Relaxed structures from a DFT study of Sb on Cd's site in CdS (P63mc)

They can include metastable forms and reference structures, such as a clean host or a free molecule. Learned potentials proposed many of the starting structures, and made any amorphous part.

A periodic cell (Cd23S24Sb, charge +3), relaxed in r2SCAN+rVV10:
48
Lattice="8.2872 0 -6.7361 -4.1436 7.1769 -6.7361 4.1436 7.1769 6.7361" pbc="T T T"
Cd 1.989 8.308 -10.113
S 4.12 4.782 -7.58
S 2.064 8.365 -7.612
S 6.195 8.37 -7.61
Cd 4.04 2.465 -6.67
Cd 2.06 5.985 -6.718
Cd 6.087 6.034 -6.71
Cd 0.096 9.632 -6.717
Cd 4.125 9.557 -6.724
Cd 8.259 9.551 -6.717
Cd 6.214 13.015 -6.716
S 8.304 2.403 -4.369
S 4.152 2.428 -4.163
S -2.085 5.967 -4.162
S 2.074 6.013 -4.184
S 6.206 5.993 -4.218
S 0.02 9.589 -4.223
S 4.154 9.578 -4.209
S 8.278 9.56 -4.183
S 6.233 13.154 -4.225
Cd 0.028 4.777 -3.509
Cd 4.136 4.832 -3.365
Cd 8.275 4.91 -3.373
Cd -1.939 8.327 -3.372
Cd 2.097 8.403 -3.363
Cd 6.202 8.382 -3.361
Cd 8.268 11.937 -3.365
Cd 0.053 11.961 -3.366
Cd 4.171 11.951 -3.365
S 8.278 4.768 -0.874
S 1.933 1.249 -0.789
S -0.003 4.634 -0.783
S 4.143 4.789 -0.843
S 2.028 8.349 -0.829
S 6.242 8.353 -0.826
S 10.476 8.446 -0.784
S -0.006 11.938 -0.846
S 4.132 11.987 -0.829
Cd 4.132 9.557 -0.076
Sb -0.011 2.381 -0.016
Cd 6.222 5.968 0.013
Cd 2.181 6.024 0.069
Cd 2.043 13.017 0.068
S 6.25 5.977 2.548
S 4.154 9.572 2.498
S 2.104 5.973 2.578
Cd 2.082 8.397 3.225
Cd 6.213 8.368 3.223

A periodic cell (Cd23S24Sb, charge +1), relaxed in r2SCAN+rVV10:
48
Lattice="8.2872 0 -6.7361 -4.1436 7.1769 -6.7361 4.1436 7.1769 6.7361" pbc="T T T"
Cd 2.032 8.342 -10.105
S 4.131 4.769 -7.577
S 2.051 8.343 -7.585
S 6.194 8.372 -7.584
Sb 8.229 2.363 -6.782
Cd 2.06 5.96 -6.739
Cd 6.163 6.001 -6.733
Cd 4.113 9.53 -6.745
Cd 0.051 9.594 -6.714
Cd 8.253 9.563 -6.746
Cd 6.16 13.053 -6.732
S 4.149 2.405 -4.212
S -2.079 5.982 -4.21
S 2.09 5.993 -4.207
S 6.223 5.99 -4.212
S 0.019 9.578 -4.198
S 4.144 9.575 -4.217
S 8.264 9.578 -4.215
S 6.219 13.152 -4.212
S 8.297 2.39 -4.144
Cd 0.015 4.802 -3.449
Cd 4.158 4.796 -3.385
Cd 8.291 4.84 -3.361
Cd -2.008 8.354 -3.366
Cd 2.095 8.38 -3.369
Cd 6.203 8.381 -3.373
Cd 0.026 11.968 -3.371
Cd 4.155 11.954 -3.369
Cd 8.287 11.957 -3.371
S 2.131 1.16 -0.856
S 4.136 4.772 -0.853
S 0.001 4.864 -0.879
S 10.188 8.271 -0.896
S 8.233 4.74 -0.844
S 6.149 8.348 -0.841
S 2.037 8.374 -0.837
S 4.139 11.943 -0.834
S -0.023 11.955 -0.841
Cd 2.122 6.005 -0.001
Cd 6.196 5.969 0.004
Cd 4.098 9.56 0.003
Cd 8.172 9.573 -0.001
Cd 2.06 13.088 0
S 2.087 5.959 2.521
S 6.23 5.98 2.535
S 4.129 9.566 2.552
Cd 2.032 8.358 3.286
Cd 6.225 8.374 3.303

A periodic cell (Cd23S24Sb, charge +2, atomic moments summing to 0.7 μB), relaxed in r2SCAN+rVV10:
48
Lattice="8.2872 0 -6.7361 -4.1436 7.1769 -6.7361 4.1436 7.1769 6.7361" pbc="T T T"
Cd 2.004 8.324 -10.111
S 4.122 4.771 -7.582
S 2.048 8.348 -7.599
S 6.184 8.369 -7.601
Sb 8.254 2.373 -6.773
Cd 2.054 5.961 -6.734
Cd 6.121 6.013 -6.724
Cd 4.108 9.541 -6.735
Cd 0.064 9.608 -6.714
Cd 8.248 9.554 -6.735
Cd 6.183 13.036 -6.723
S 4.143 2.411 -4.196
S 8.291 2.393 -4.239
S -2.083 5.974 -4.194
S 2.079 5.996 -4.201
S 6.208 5.992 -4.215
S 0.016 9.581 -4.208
S 4.141 9.574 -4.214
S 8.267 9.567 -4.202
S 6.219 13.147 -4.216
Cd 0.016 4.789 -3.477
Cd 4.145 4.806 -3.38
Cd 8.279 4.869 -3.37
Cd -1.986 8.341 -3.375
Cd 2.091 8.382 -3.368
Cd 6.197 8.382 -3.371
Cd 4.154 11.949 -3.368
Cd 8.278 11.948 -3.375
Cd 0.033 11.964 -3.37
S 4.131 4.775 -0.85
S 8.251 4.754 -0.861
S 2.055 1.184 -0.836
S -0.013 4.778 -0.843
S 6.185 8.348 -0.836
S 10.312 8.342 -0.845
S 2.026 8.359 -0.835
S -0.02 11.942 -0.844
S 4.13 11.953 -0.834
Cd 2.138 6.01 0.025
Cd 6.197 5.965 0.004
Cd 4.106 9.55 -0.025
Cd 8.176 9.598 0.022
Cd 2.05 13.052 0.025
S 2.09 5.965 2.542
S 6.233 5.976 2.537
S 4.136 9.567 2.53
Cd 2.053 8.373 3.261
Cd 6.215 8.369 3.265

A periodic cell (Cd47S48Sb, charge +3), relaxed in r2SCAN+rVV10:
96
Lattice="0 0 13.4722 12.4308 7.1769 0 0 14.3539 0" pbc="T T T"
Cd 4.267 2.477 0.038
Cd 6.225 5.987 0.009
Cd 0.001 9.552 0.009
Cd 6.199 13.162 0.009
Cd 10.219 13.217 0.041
Cd 10.369 20.181 0.042
Cd 2.208 6.042 0.057
Cd 8.168 9.655 0.058
Cd 2.05 13.005 0.058
S 0.008 2.396 2.376
S 4.164 2.423 2.533
S 2.104 5.978 2.547
S 6.234 5.992 2.528
S 0.009 9.559 2.528
S 4.152 9.572 2.507
S 8.289 9.598 2.548
S 2.059 13.143 2.547
S 6.21 13.167 2.528
S 10.337 13.156 2.534
S 8.297 16.75 2.501
S 10.383 20.315 2.534
Cd 4.191 4.809 3.41
Cd 0.001 4.938 3.388
Cd 10.244 8.298 3.386
Cd 2.09 8.403 3.381
Cd 6.197 8.373 3.381
Cd 0.003 11.92 3.412
Cd 4.166 11.943 3.381
Cd 8.255 11.989 3.412
Cd 2.217 15.483 3.389
Cd 6.252 15.551 3.375
Cd 10.357 15.577 3.376
Cd 8.279 19.121 3.376
S 2.074 1.204 5.886
S 0.006 4.781 5.886
S 4.151 4.786 5.925
S 8.296 4.789 5.897
S 2.08 8.378 5.901
S 6.221 8.379 5.901
S 10.374 8.38 5.884
S 0.003 11.965 5.926
S 4.147 11.963 5.901
S 8.295 11.966 5.926
S 10.365 15.55 5.896
S 6.221 15.554 5.896
Cd 0.008 2.396 6.694
Cd 2.087 5.997 6.715
Cd 6.23 5.988 6.719
Cd 0.005 9.563 6.721
Cd 4.151 9.573 6.729
Cd 8.28 9.574 6.717
Cd 2.083 13.148 6.717
Cd 6.214 13.165 6.72
Cd 10.359 13.172 6.724
Cd 8.294 16.75 6.716
Cd 4.167 16.75 6.722
Cd 10.358 20.327 6.723
S 0.011 2.396 9.254
S 2.092 5.992 9.271
S 6.234 5.991 9.252
S 0.009 9.56 9.254
S 4.153 9.572 9.267
S 8.286 9.576 9.272
S 2.08 13.149 9.273
S 6.212 13.166 9.254
S 10.364 13.161 9.279
S 8.297 16.748 9.254
S 4.159 16.753 9.277
S 10.366 20.333 9.278
Cd 0.018 4.803 9.934
Cd 10.355 8.376 9.933
Cd 2.093 15.541 9.932
Cd 4.176 4.802 10.045
Cd 0.006 11.938 10.042
Cd 8.271 11.978 10.043
Cd 2.083 8.394 10.073
Cd 6.209 8.37 10.072
Cd 4.164 11.953 10.073
Cd 6.242 15.547 10.063
Cd 10.364 15.568 10.063
Cd 8.282 19.129 10.061
S 4.152 4.791 12.591
S 8.286 4.802 12.607
S 2.06 8.358 12.617
S 6.238 8.367 12.617
S 4.133 11.981 12.617
S 8.272 11.964 12.591
S 6.199 15.541 12.609
S 10.375 15.536 12.609
S 12.429 19.123 12.59
S 1.951 1.266 12.68
S 0.006 4.642 12.681
S 10.478 8.444 12.679
Cd 8.289 16.744 13.447
Sb 0 2.389 13.457
Cd 4.147 9.569 13.453

A periodic cell (Cd47S48Sb, charge +1), relaxed in r2SCAN+rVV10:
96
Lattice="0 0 13.4722 12.4308 7.1769 0 0 14.3539 0" pbc="T T T"
Cd 2.13 6.03 0.008
Cd 8.186 9.58 0.004
Cd 2.073 13.084 0.009
Cd 10.304 13.192 0.008
Cd 4.216 16.767 0.016
Cd 10.319 20.235 0.006
S 4.152 2.398 2.535
S 2.079 5.976 2.53
S 6.229 5.987 2.523
S 0.003 9.567 2.525
S 4.147 9.573 2.525
S 8.299 9.57 2.524
S 10.364 13.146 2.528
S 2.069 13.164 2.529
S 6.216 13.156 2.526
S 8.297 16.742 2.527
S 10.368 20.334 2.526
S 0.015 2.395 2.575
Cd 0.007 4.843 3.396
Cd 4.162 4.798 3.373
Cd 10.322 8.345 3.388
Cd 2.076 8.385 3.365
Cd 6.213 8.375 3.366
Cd 0.005 11.952 3.37
Cd 4.15 11.96 3.368
Cd 8.282 11.962 3.368
Cd 2.133 15.524 3.396
Cd 6.235 15.541 3.372
Cd 10.366 15.552 3.368
Cd 8.286 19.13 3.368
S 2.072 1.2 5.917
S 0.004 4.781 5.916
S 4.143 4.784 5.9
S 2.069 8.379 5.894
S 6.211 8.373 5.896
S 10.364 8.376 5.91
S 0.005 11.965 5.898
S 4.146 11.967 5.898
S 8.291 11.963 5.896
S 6.22 15.544 5.901
S 10.365 15.55 5.898
S 8.286 19.134 5.898
Cd 0.002 2.39 6.741
Cd 2.082 5.992 6.72
Cd 6.218 5.982 6.721
Cd 0 9.573 6.728
Cd 4.142 9.574 6.721
Cd 8.278 9.573 6.714
Cd 2.075 13.152 6.729
Cd 6.219 13.154 6.731
Cd 10.354 13.163 6.726
Cd 4.158 16.748 6.725
Cd 8.291 16.742 6.726
Cd 10.359 20.324 6.716
S 4.151 2.397 9.267
S 2.088 5.986 9.264
S 6.228 5.986 9.256
S -0.001 9.566 9.263
S 4.139 9.576 9.256
S 8.271 9.581 9.253
S 12.422 9.564 9.296
S 2.065 13.154 9.272
S 6.213 13.159 9.266
S 10.351 13.156 9.267
S 8.289 16.738 9.26
S 10.361 20.318 9.254
Cd 0.008 4.811 10.019
Cd 10.318 8.353 10.015
Cd 2.092 15.543 10.032
Cd 4.162 4.791 10.076
Cd 2.072 8.385 10.082
Cd 6.203 8.375 10.075
Cd 4.146 11.961 10.082
Cd 8.279 11.966 10.086
Cd 6.223 15.545 10.085
Cd 10.36 15.552 10.082
Cd 8.285 19.128 10.077
Cd 12.428 19.129 10.084
S 4.13 4.773 12.619
S 0.007 4.874 12.604
S 10.21 8.281 12.582
S 2.053 8.388 12.619
S 6.173 8.359 12.616
S 8.29 11.947 12.627
S 4.144 11.959 12.62
S 2.142 15.512 12.618
S 6.217 15.522 12.622
S 10.356 15.549 12.62
S 8.253 19.105 12.617
S 12.422 19.143 12.625
Sb 12.39 9.548 13.415
Cd 6.208 5.976 13.465
Cd 4.122 9.573 13.467
Cd 6.211 13.144 13.468
Cd 8.279 16.721 13.468
Cd 12.419 16.743 13.467

A periodic cell (Cd47S48Sb, charge +2, atomic moments summing to 0.7 μB), relaxed in r2SCAN+rVV10:
96
Lattice="0 0 13.4722 12.4308 7.1769 0 0 14.3539 0" pbc="T T T"
Cd 2.162 6.034 0.032
Cd 6.216 5.981 0.002
Cd 8.188 9.614 0.03
Cd 2.066 13.051 0.033
Cd 6.208 13.155 0.003
Cd 10.268 13.204 0.027
Cd 12.426 16.738 0.003
Cd 4.236 16.796 0.029
Cd 10.347 20.22 0.027
S 0.01 2.395 2.487
S 4.16 2.412 2.538
S 2.094 5.981 2.541
S 6.231 5.989 2.527
S 0.007 9.565 2.528
S 4.151 9.574 2.517
S 8.292 9.585 2.539
S 2.067 13.153 2.541
S 6.215 13.163 2.528
S 10.351 13.155 2.536
S 8.296 16.747 2.516
S 10.376 20.324 2.536
Cd 4.177 4.805 3.391
Cd 0.006 4.884 3.391
Cd 10.287 8.325 3.387
Cd 2.084 8.394 3.372
Cd 6.206 8.375 3.372
Cd 0.006 11.936 3.391
Cd 4.159 11.953 3.373
Cd 8.269 11.977 3.39
Cd 2.168 15.509 3.39
Cd 6.243 15.547 3.373
Cd 10.362 15.567 3.372
Cd 8.283 19.126 3.372
S 2.07 1.205 5.901
S 0.006 4.779 5.901
S 4.15 4.788 5.913
S 2.076 8.378 5.897
S 6.219 8.377 5.897
S 10.372 8.38 5.898
S 0.005 11.965 5.912
S 4.147 11.966 5.898
S 8.293 11.965 5.912
S 6.221 15.552 5.898
S 10.365 15.551 5.897
S 8.293 19.14 5.897
Cd 0.006 2.395 6.729
Cd 2.085 5.995 6.717
Cd 6.226 5.987 6.719
Cd 0.004 9.568 6.722
Cd 4.147 9.574 6.722
Cd 8.281 9.574 6.715
Cd 2.08 13.152 6.72
Cd 6.217 13.161 6.723
Cd 10.358 13.168 6.722
Cd 8.293 16.747 6.72
Cd 4.162 16.751 6.72
Cd 10.359 20.328 6.718
S 0.004 2.394 9.284
S 2.092 5.992 9.264
S 6.229 5.988 9.254
S 0.005 9.566 9.256
S 4.148 9.574 9.258
S 8.28 9.578 9.262
S 2.076 13.151 9.268
S 6.215 13.163 9.257
S 10.359 13.162 9.268
S 8.294 16.746 9.256
S 4.16 16.754 9.267
S 10.364 20.326 9.264
Cd 0.014 4.811 9.982
Cd 10.339 8.365 9.983
Cd 2.097 15.542 9.985
Cd 4.169 4.797 10.064
Cd 2.079 8.391 10.076
Cd 6.207 8.373 10.073
Cd 0.004 11.947 10.065
Cd 4.158 11.957 10.076
Cd 8.278 11.973 10.066
Cd 6.235 15.547 10.075
Cd 10.363 15.562 10.073
Cd 8.284 19.13 10.071
S 2.067 1.199 12.639
S 0.004 4.781 12.636
S 4.143 4.784 12.608
S 8.273 4.781 12.614
S 2.06 8.374 12.618
S 6.21 8.362 12.616
S 10.344 8.361 12.63
S 4.142 11.968 12.618
S 8.282 11.957 12.611
S 6.21 15.536 12.617
S 10.365 15.546 12.616
S 12.426 19.132 12.609
Sb 12.422 9.564 13.437
Cd 4.139 9.569 13.461
Cd 8.285 16.737 13.46

A periodic cell (Cd23S24Sb, charge +3), relaxed in HSE06:
48
Lattice="8.2872 0 -6.7361 -4.1436 7.1769 -6.7361 4.1436 7.1769 6.7361" pbc="T T T"
Cd 1.972 8.297 -10.105
S 4.115 4.784 -7.579
S 2.062 8.368 -7.606
S 6.199 8.37 -7.609
Cd 4.023 2.474 -6.668
Cd 2.055 5.986 -6.717
Cd 6.075 6.039 -6.706
Cd 8.265 9.547 -6.717
Cd 0.104 9.643 -6.711
Cd 4.128 9.558 -6.719
Cd 6.215 12.999 -6.71
S 8.295 2.397 -4.378
S 4.146 2.426 -4.165
S -2.081 5.965 -4.164
S 2.074 6.01 -4.186
S 6.202 5.995 -4.216
S 0.025 9.588 -4.219
S 4.152 9.577 -4.203
S 8.278 9.561 -4.185
S 6.229 13.147 -4.221
Cd 0.029 4.774 -3.526
Cd 4.135 4.831 -3.363
Cd 8.274 4.923 -3.374
Cd -1.928 8.322 -3.37
Cd 2.096 8.397 -3.361
Cd 6.202 8.383 -3.36
Cd 4.164 11.949 -3.362
Cd 8.271 11.936 -3.364
Cd 0.052 11.961 -3.366
S 8.277 4.768 -0.875
S 1.927 1.248 -0.789
S -0.005 4.631 -0.787
S 4.15 4.794 -0.842
S 2.035 8.347 -0.827
S 6.236 8.356 -0.827
S 10.49 8.455 -0.779
S -0.004 11.933 -0.844
S 4.134 11.983 -0.828
Cd 4.132 9.559 -0.076
Sb 0.006 2.395 -0.018
Cd 6.224 5.973 0.015
Cd 2.195 6.028 0.07
Cd 2.046 13.002 0.07
S 6.246 5.979 2.548
S 4.153 9.572 2.493
S 2.105 5.979 2.575
Cd 2.083 8.401 3.209
Cd 6.207 8.368 3.208

A periodic cell (Cd23S24Sb, charge +2, net moment 1 μB), relaxed in HSE06:
48
Lattice="8.2872 0 -6.7361 -4.1436 7.1769 -6.7361 4.1436 7.1769 6.7361" pbc="T T T"
Cd 1.999 8.319 -10.11
S 4.121 4.773 -7.582
S 2.053 8.354 -7.601
S 6.189 8.369 -7.6
Sb 8.259 2.376 -6.777
Cd 2.054 5.97 -6.734
Cd 6.113 6.018 -6.722
Cd 4.115 9.548 -6.734
Cd 0.07 9.609 -6.716
Cd 8.255 9.552 -6.733
Cd 6.187 13.033 -6.721
S 8.288 2.391 -4.27
S 4.142 2.409 -4.195
S -2.086 5.973 -4.19
S 2.074 5.995 -4.2
S 6.204 5.987 -4.217
S 0.01 9.578 -4.211
S 4.139 9.57 -4.213
S 8.266 9.563 -4.199
S 6.216 13.145 -4.215
Cd 0.013 4.787 -3.481
Cd 4.138 4.806 -3.376
Cd 8.274 4.871 -3.371
Cd -1.986 8.339 -3.371
Cd 2.085 8.382 -3.368
Cd 6.194 8.379 -3.371
Cd 4.15 11.945 -3.369
Cd 8.273 11.944 -3.374
Cd 0.027 11.96 -3.37
S 8.256 4.758 -0.864
S 2.037 1.194 -0.827
S -0.013 4.759 -0.833
S 4.133 4.776 -0.848
S 6.194 8.349 -0.836
S 2.032 8.358 -0.834
S 10.336 8.356 -0.837
S -0.019 11.942 -0.844
S 4.131 11.958 -0.833
Cd 2.143 6.012 0.03
Cd 6.202 5.965 0.005
Cd 4.115 9.553 -0.034
Cd 8.177 9.605 0.024
Cd 2.049 13.046 0.03
S 2.085 5.966 2.546
S 6.229 5.974 2.539
S 4.136 9.566 2.527
Cd 2.054 8.375 3.256
Cd 6.212 8.365 3.26

A periodic cell (Cd23S24Sb, charge +1), relaxed in HSE06:
48
Lattice="8.2872 0 -6.7361 -4.1436 7.1769 -6.7361 4.1436 7.1769 6.7361" pbc="T T T"
Cd 2.034 8.345 -10.108
S 4.137 4.768 -7.577
S 2.055 8.345 -7.588
S 6.195 8.372 -7.583
Sb 8.232 2.365 -6.786
Cd 2.063 5.962 -6.742
Cd 6.163 6.003 -6.734
Cd 4.116 9.536 -6.745
Cd 0.051 9.59 -6.717
Cd 8.257 9.565 -6.746
Cd 6.164 13.061 -6.73
S 4.149 2.404 -4.217
S 8.299 2.39 -4.18
S -2.081 5.983 -4.211
S 2.086 5.989 -4.208
S 6.221 5.984 -4.215
S 0.011 9.575 -4.202
S 4.142 9.572 -4.215
S 8.264 9.576 -4.214
S 6.219 13.154 -4.211
Cd 0.011 4.802 -3.445
Cd 4.153 4.793 -3.382
Cd 8.288 4.834 -3.361
Cd -2.014 8.351 -3.364
Cd 2.089 8.378 -3.369
Cd 6.202 8.378 -3.374
Cd 0.018 11.965 -3.369
Cd 4.152 11.953 -3.37
Cd 8.286 11.957 -3.373
S 0 4.841 -0.867
S 10.212 8.28 -0.887
S 2.11 1.173 -0.846
S 8.238 4.744 -0.845
S 4.131 4.77 -0.849
S 6.153 8.35 -0.838
S 2.042 8.377 -0.835
S 4.14 11.945 -0.833
S -0.021 11.96 -0.839
Cd 2.117 6.008 -0.002
Cd 6.197 5.969 0.002
Cd 4.105 9.561 0.007
Cd 8.183 9.57 -0.007
Cd 2.062 13.091 0
S 2.082 5.958 2.519
S 6.224 5.98 2.536
S 4.131 9.565 2.56
Cd 2.033 8.357 3.29
Cd 6.226 8.372 3.307

A periodic cell (Cd23S24Sb, charge +3), relaxed in DD-RSH-CAM:
48
Lattice="8.2872 0 -6.7361 -4.1436 7.1769 -6.7361 4.1436 7.1769 6.7361" pbc="T T T"
Cd 1.978 8.301 -10.109
S 4.117 4.783 -7.578
S 2.061 8.369 -7.608
S 6.198 8.369 -7.611
Cd 4.031 2.471 -6.668
Cd 2.057 5.987 -6.717
Cd 6.081 6.035 -6.709
Cd 8.264 9.548 -6.718
Cd 0.098 9.64 -6.714
Cd 4.129 9.558 -6.72
Cd 6.215 13.007 -6.714
S 8.295 2.396 -4.399
S 4.147 2.426 -4.164
S -2.081 5.966 -4.163
S 2.072 6.01 -4.184
S 6.204 5.993 -4.218
S 0.023 9.588 -4.222
S 4.152 9.577 -4.202
S 8.279 9.56 -4.183
S 6.23 13.149 -4.223
Cd 0.027 4.773 -3.519
Cd 4.135 4.831 -3.364
Cd 8.275 4.916 -3.378
Cd -1.935 8.326 -3.374
Cd 2.094 8.398 -3.36
Cd 6.202 8.382 -3.36
Cd 8.27 11.937 -3.365
Cd 0.052 11.96 -3.367
Cd 4.165 11.95 -3.362
S 8.278 4.768 -0.878
S 1.91 1.258 -0.783
S -0.005 4.612 -0.781
S 4.148 4.793 -0.841
S 2.034 8.344 -0.824
S 6.239 8.356 -0.824
S 10.507 8.464 -0.773
S -0.004 11.935 -0.844
S 4.133 11.986 -0.826
Cd 4.133 9.559 -0.076
Sb 0.007 2.396 -0.019
Cd 6.224 5.971 0.015
Cd 2.188 6.022 0.069
Cd 2.044 13.01 0.069
S 6.247 5.98 2.55
S 4.153 9.572 2.495
S 2.104 5.979 2.576
Cd 2.085 8.4 3.215
Cd 6.207 8.37 3.214

A periodic cell (Cd23S24Sb, charge +2, net moment 1 μB), relaxed in DD-RSH-CAM:
48
Lattice="8.2872 0 -6.7361 -4.1436 7.1769 -6.7361 4.1436 7.1769 6.7361" pbc="T T T"
Cd 2.002 8.32 -10.112
S 4.122 4.772 -7.582
S 2.054 8.354 -7.602
S 6.188 8.37 -7.601
Sb 8.257 2.376 -6.78
Cd 2.056 5.97 -6.734
Cd 6.115 6.018 -6.724
Cd 4.115 9.547 -6.733
Cd 0.069 9.608 -6.717
Cd 8.254 9.553 -6.733
Cd 6.186 13.035 -6.722
S 8.289 2.39 -4.283
S 4.143 2.409 -4.194
S -2.087 5.974 -4.189
S 2.073 5.996 -4.199
S 6.205 5.987 -4.217
S 0.01 9.578 -4.212
S 4.139 9.57 -4.212
S 8.266 9.562 -4.199
S 6.217 13.146 -4.216
Cd 0.013 4.787 -3.48
Cd 4.139 4.807 -3.377
Cd 8.273 4.868 -3.373
Cd -1.988 8.34 -3.373
Cd 2.084 8.383 -3.367
Cd 6.194 8.378 -3.37
Cd 4.151 11.945 -3.368
Cd 8.273 11.944 -3.374
Cd 0.028 11.959 -3.37
S 8.255 4.756 -0.865
S 2.029 1.199 -0.822
S -0.012 4.75 -0.83
S 4.132 4.776 -0.848
S 6.194 8.348 -0.834
S 2.031 8.357 -0.832
S 10.342 8.359 -0.834
S -0.019 11.943 -0.843
S 4.131 11.959 -0.832
Cd 2.142 6.011 0.03
Cd 6.202 5.964 0.005
Cd 4.115 9.553 -0.034
Cd 8.179 9.604 0.024
Cd 2.049 13.048 0.03
S 2.085 5.965 2.547
S 6.23 5.975 2.54
S 4.137 9.566 2.529
Cd 2.054 8.375 3.256
Cd 6.212 8.366 3.262

A periodic cell (Cd23S24Sb, charge +1), relaxed in DD-RSH-CAM:
48
Lattice="8.2872 0 -6.7361 -4.1436 7.1769 -6.7361 4.1436 7.1769 6.7361" pbc="T T T"
Cd 2.034 8.345 -10.108
S 4.137 4.768 -7.578
S 2.058 8.346 -7.59
S 6.196 8.375 -7.582
Sb 8.229 2.366 -6.792
Cd 2.066 5.963 -6.742
Cd 6.162 6.007 -6.734
Cd 4.117 9.538 -6.742
Cd 0.057 9.591 -6.717
Cd 8.259 9.567 -6.745
Cd 6.163 13.056 -6.729
S 4.149 2.403 -4.216
S 8.302 2.39 -4.183
S -2.082 5.982 -4.21
S 2.085 5.991 -4.208
S 6.219 5.984 -4.213
S 0.012 9.574 -4.2
S 4.141 9.572 -4.213
S 8.262 9.575 -4.213
S 6.217 13.153 -4.209
Cd 0.01 4.803 -3.447
Cd 4.151 4.794 -3.383
Cd 8.287 4.835 -3.359
Cd -2.013 8.35 -3.362
Cd 2.088 8.378 -3.369
Cd 6.2 8.377 -3.374
Cd 0.017 11.963 -3.37
Cd 4.151 11.951 -3.37
Cd 8.283 11.956 -3.374
S 0.003 4.849 -0.866
S 4.133 4.771 -0.85
S 10.201 8.272 -0.89
S 2.116 1.174 -0.844
S 8.236 4.742 -0.844
S 6.152 8.348 -0.839
S 2.043 8.38 -0.835
S 4.142 11.946 -0.833
S -0.02 11.96 -0.84
Cd 2.121 6.013 -0.002
Cd 6.196 5.968 0.002
Cd 4.108 9.562 0.007
Cd 8.18 9.569 -0.008
Cd 2.065 13.089 0
S 2.081 5.957 2.519
S 6.224 5.978 2.538
S 4.131 9.564 2.561
Cd 2.032 8.356 3.286
Cd 6.227 8.37 3.305
